Relaxed structures: Ba3ZrTi2O9

Biaxial strain was applied to Ba3ZrTi2O9 in the (001) plane. Positive strain is tensile. The atoms and the rest of the lattice relaxed, so that the only stress is the imposed one.

Ba3ZrTi2O9 (P4mm), unstable to distortion according to a learned potential, relaxed in SCAN (VASP):
{"group": "P4mm", "cell": {"a": 4.075, "c": 12.178}, "sites": [["Ba", "1b", 0.5, 0.5, 0.192], ["Ba", "1b", 0.5, 0.5, 0.5164], ["Ba", "1b", 0.5, 0.5, 0.8691], ["O", "1a", 0, 0, 0.1887], ["O", "1a", 0, 0, 0.5121], ["O", "1a", 0, 0, 0.866], ["O", "2c", 0, 0.5, 0.0271], ["O", "2c", 0, 0.5, 0.3527], ["O", "2c", 0, 0.5, 0.6866], ["Ti", "1a", 0, 0, 0.0315], ["Ti", "1a", 0, 0, 0.3569], ["Zr", "1a", 0, 0, 0.6943]]}

Ba3ZrTi2O9 (P4mm), -2% biaxial strain in the (001) plane, relaxed in PBEsol (Quantum ESPRESSO):
{"group": "P4mm", "cell": {"a": 3.971, "c": 12.502}, "sites": [["Ba", "1b", 0.5, 0.5, 0.1966], ["Ba", "1b", 0.5, 0.5, 0.52], ["Ba", "1b", 0.5, 0.5, 0.8759], ["O", "1a", 0, 0, 0.1842], ["O", "1a", 0, 0, 0.5081], ["O", "1a", 0, 0, 0.8633], ["O", "2c", 0, 0.5, 0.0263], ["O", "2c", 0, 0.5, 0.3508], ["O", "2c", 0, 0.5, 0.678], ["Ti", "1a", 0, 0, 0.0376], ["Ti", "1a", 0, 0, 0.3628], ["Zr", "1a", 0, 0, 0.7014]]}

Ba3ZrTi2O9 (P4mm), -2% biaxial strain in the (001) plane, relaxed in SCAN (VASP):
{"group": "P4mm", "cell": {"a": 3.993, "c": 12.502}, "sites": [["Ba", "1b", 0.5, 0.5, 0.1951], ["Ba", "1b", 0.5, 0.5, 0.5192], ["Ba", "1b", 0.5, 0.5, 0.8739], ["O", "1a", 0, 0, 0.1848], ["O", "1a", 0, 0, 0.5092], ["O", "1a", 0, 0, 0.8636], ["O", "2c", 0, 0.5, 0.0262], ["O", "2c", 0, 0.5, 0.3513], ["O", "2c", 0, 0.5, 0.6804], ["Ti", "1a", 0, 0, 0.0362], ["Ti", "1a", 0, 0, 0.3619], ["Zr", "1a", 0, 0, 0.7004]]}

Ba3ZrTi2O9 (P4mm), -1% biaxial strain in the (001) plane, relaxed in PBEsol (Quantum ESPRESSO):
{"group": "P4mm", "cell": {"a": 4.011, "c": 12.299}, "sites": [["Ba", "1b", 0.5, 0.5, 0.1948], ["Ba", "1b", 0.5, 0.5, 0.5186], ["Ba", "1b", 0.5, 0.5, 0.873], ["O", "1a", 0, 0, 0.186], ["O", "1a", 0, 0, 0.5099], ["O", "1a", 0, 0, 0.8644], ["O", "2c", 0, 0.5, 0.0266], ["O", "2c", 0, 0.5, 0.3516], ["O", "2c", 0, 0.5, 0.681], ["Ti", "1a", 0, 0, 0.0353], ["Ti", "1a", 0, 0, 0.3607], ["Zr", "1a", 0, 0, 0.6987]]}

Ba3ZrTi2O9 (P4mm), -1% biaxial strain in the (001) plane, relaxed in SCAN (VASP):
{"group": "P4mm", "cell": {"a": 4.034, "c": 12.32}, "sites": [["Ba", "1b", 0.5, 0.5, 0.1935], ["Ba", "1b", 0.5, 0.5, 0.518], ["Ba", "1b", 0.5, 0.5, 0.8713], ["O", "1a", 0, 0, 0.1865], ["O", "1a", 0, 0, 0.5107], ["O", "1a", 0, 0, 0.8649], ["O", "2c", 0, 0.5, 0.0264], ["O", "2c", 0, 0.5, 0.3521], ["O", "2c", 0, 0.5, 0.6837], ["Ti", "1a", 0, 0, 0.0336], ["Ti", "1a", 0, 0, 0.3594], ["Zr", "1a", 0, 0, 0.6977]]}

Ba3ZrTi2O9 (P4mm), +1% biaxial strain in the (001) plane, relaxed in PBEsol (Quantum ESPRESSO):
{"group": "P4mm", "cell": {"a": 4.092, "c": 12.019}, "sites": [["Ba", "1b", 0.5, 0.5, 0.191], ["Ba", "1b", 0.5, 0.5, 0.5147], ["Ba", "1b", 0.5, 0.5, 0.8674], ["O", "1a", 0, 0, 0.1903], ["O", "1a", 0, 0, 0.5134], ["O", "1a", 0, 0, 0.8674], ["O", "2c", 0, 0.5, 0.0277], ["O", "2c", 0, 0.5, 0.3533], ["O", "2c", 0, 0.5, 0.6899], ["Ti", "1a", 0, 0, 0.0286], ["Ti", "1a", 0, 0, 0.3539], ["Zr", "1a", 0, 0, 0.6913]]}

Ba3ZrTi2O9 (P4mm), +2% biaxial strain in the (001) plane, relaxed in PBEsol (Quantum ESPRESSO) (doubtful):
{"group": "P4mm", "cell": {"a": 4.133, "c": 11.951}, "sites": [["Ba", "1b", 0.5, 0.5, 0.1907], ["Ba", "1b", 0.5, 0.5, 0.5142], ["Ba", "1b", 0.5, 0.5, 0.8672], ["O", "1a", 0, 0, 0.1907], ["O", "1a", 0, 0, 0.5136], ["O", "1a", 0, 0, 0.8677], ["O", "2c", 0, 0.5, 0.0279], ["O", "2c", 0, 0.5, 0.3535], ["O", "2c", 0, 0.5, 0.6906], ["Ti", "1a", 0, 0, 0.0281], ["Ti", "1a", 0, 0, 0.3534], ["Zr", "1a", 0, 0, 0.6907]]}

Ba3ZrTi2O9 (P4mm), +2% biaxial strain in the (001) plane, relaxed in SCAN (VASP):
{"group": "P4mm", "cell": {"a": 4.156, "c": 12.006}, "sites": [["Ba", "1b", 0.5, 0.5, 0.1908], ["Ba", "1b", 0.5, 0.5, 0.5143], ["Ba", "1b", 0.5, 0.5, 0.8668], ["O", "1a", 0, 0, 0.1907], ["O", "1a", 0, 0, 0.5138], ["O", "1a", 0, 0, 0.8676], ["O", "2c", 0, 0.5, 0.0279], ["O", "2c", 0, 0.5, 0.3536], ["O", "2c", 0, 0.5, 0.691], ["Ti", "1a", 0, 0, 0.0277], ["Ti", "1a", 0, 0, 0.3529], ["Zr", "1a", 0, 0, 0.6905]]}

Ba3ZrTi2O9 (P4mm), +2% biaxial strain in the (001) plane, other dimensions held, relaxed in PBEsol (Quantum ESPRESSO):
{"group": "P4mm", "cell": {"a": 4.133, "c": 12.145}, "sites": [["Ba", "1b", 0.5, 0.5, 0.1926], ["Ba", "1b", 0.5, 0.5, 0.5166], ["Ba", "1b", 0.5, 0.5, 0.8707], ["O", "1a", 0, 0, 0.1876], ["O", "1a", 0, 0, 0.5111], ["O", "1a", 0, 0, 0.8655], ["O", "2c", 0, 0.5, 0.027], ["O", "2c", 0, 0.5, 0.3525], ["O", "2c", 0, 0.5, 0.6862], ["Ti", "1a", 0, 0, 0.032], ["Ti", "1a", 0, 0, 0.3574], ["Zr", "1a", 0, 0, 0.695]]}

Ba3ZrTi2O9 (P4mm), +2% biaxial strain in the (001) plane, other dimensions held, relaxed in SCAN (VASP):
{"group": "P4mm", "cell": {"a": 4.156, "c": 12.177}, "sites": [["Ba", "1b", 0.5, 0.5, 0.1916], ["Ba", "1b", 0.5, 0.5, 0.515], ["Ba", "1b", 0.5, 0.5, 0.8688], ["O", "1a", 0, 0, 0.1891], ["O", "1a", 0, 0, 0.5124], ["O", "1a", 0, 0, 0.8665], ["O", "2c", 0, 0.5, 0.0273], ["O", "2c", 0, 0.5, 0.3533], ["O", "2c", 0, 0.5, 0.6883], ["Ti", "1a", 0, 0, 0.03], ["Ti", "1a", 0, 0, 0.356], ["Zr", "1a", 0, 0, 0.693]]}
